Relaxed structures: In5AlP5As

A uniaxial stress strained In5AlP5As along [1-100]. Positive strain is tensile. Indices refer to the conventional cell of the ordered crystal (P3m1). The atoms and the rest of the lattice relaxed, so that the only stress is the imposed one.

In5AlP5As (P3m1), relaxed in PBEsol:
{"group": "P3m1", "cell": {"a": 4.131, "c": 20.256}, "sites": [["Al", "1a", 0, 0, 0.4993], ["As", "1c", "2/3", "1/3", 0.9557], ["In", "1a", 0, 0, 0.0042], ["In", "1b", "1/3", "2/3", 0.1721], ["In", "1b", "1/3", "2/3", 0.6583], ["In", "1c", "2/3", "1/3", 0.3405], ["In", "1c", "2/3", "1/3", 0.8263], ["P", "1a", 0, 0, 0.1295], ["P", "1a", 0, 0, 0.6157], ["P", "1b", "1/3", "2/3", 0.2976], ["P", "1b", "1/3", "2/3", 0.7837], ["P", "1c", "2/3", "1/3", 0.4669]]}

In5AlP5As (P3m1), +0.8% uniaxial strain along [1-100], relaxed in PBEsol:
{"group": "Cm", "cell": {"a": 7.212, "b": 4.119, "c": 20.225, "beta": 90.22}, "sites": [["Al", "2a", 0.5, 0.5, 0.5007], ["As", "2a", 0.3329, 0, 0.0442], ["In", "2a", 0.0006, 0, 0.9959], ["In", "2a", 0.1671, 0.5, 0.828], ["In", "2a", 0.1673, 0.5, 0.3418], ["In", "2a", 0.3338, 0, 0.6596], ["In", "2a", 0.3339, 0, 0.1738], ["P", "2a", 0.1662, 0.5, 0.7023], ["P", "2a", 0.1663, 0.5, 0.2161], ["P", "2a", 0.3329, 0, 0.533], ["P", "2a", 0.4995, 0.5, 0.8704], ["P", "2a", 0.4997, 0.5, 0.3841]]}

In5AlP5As (P3m1), +1.6% uniaxial strain along [1-100], relaxed in PBEsol:
{"group": "Cm", "cell": {"a": 7.269, "b": 4.108, "c": 20.193, "beta": 90.43}, "sites": [["Al", "2a", 0.4999, 0.5, 0.5008], ["As", "2a", 0.3325, 0, 0.0441], ["In", "2a", 0.0011, 0, 0.996], ["In", "2a", 0.1675, 0.5, 0.8281], ["In", "2a", 0.1679, 0.5, 0.3419], ["In", "2a", 0.3343, 0, 0.6598], ["In", "2a", 0.3343, 0, 0.1739], ["P", "2a", 0.1658, 0.5, 0.7022], ["P", "2a", 0.1658, 0.5, 0.216], ["P", "2a", 0.3324, 0, 0.5329], ["P", "2a", 0.4991, 0.5, 0.8703], ["P", "2a", 0.4993, 0.5, 0.384]]}

In5AlP5As (P3m1), +2.4% uniaxial strain along [1-100], relaxed in PBEsol:
{"group": "Cm", "cell": {"a": 7.327, "b": 4.097, "c": 20.16, "beta": 90.63}, "sites": [["Al", "2a", 0.4998, 0.5, 0.5008], ["As", "2a", 0.3321, 0, 0.0439], ["In", "2a", 0.0016, 0, 0.9962], ["In", "2a", 0.168, 0.5, 0.8283], ["In", "2a", 0.1684, 0.5, 0.342], ["In", "2a", 0.3347, 0, 0.6599], ["In", "2a", 0.3348, 0, 0.174], ["P", "2a", 0.1654, 0.5, 0.7021], ["P", "2a", 0.1655, 0.5, 0.2159], ["P", "2a", 0.332, 0, 0.5328], ["P", "2a", 0.4986, 0.5, 0.8702], ["P", "2a", 0.499, 0.5, 0.3839]]}

In5AlP5As (P3m1), +2.4% uniaxial strain along [1-100], other dimensions held, relaxed in PBEsol:
{"group": "Cm", "cell": {"a": 7.327, "b": 4.131, "c": 20.256, "beta": 90.0}, "sites": [["Al", "2a", 0.4996, 0.5, 0.5007], ["As", "2a", 0.3319, 0, 0.0439], ["In", "2a", 0.0013, 0, 0.9962], ["In", "2a", 0.1677, 0.5, 0.8283], ["In", "2a", 0.1687, 0.5, 0.3419], ["In", "2a", 0.3344, 0, 0.66], ["In", "2a", 0.3353, 0, 0.174], ["P", "2a", 0.1653, 0.5, 0.7022], ["P", "2a", 0.1661, 0.5, 0.2159], ["P", "2a", 0.3319, 0, 0.533], ["P", "2a", 0.4985, 0.5, 0.8703], ["P", "2a", 0.4995, 0.5, 0.3838]]}
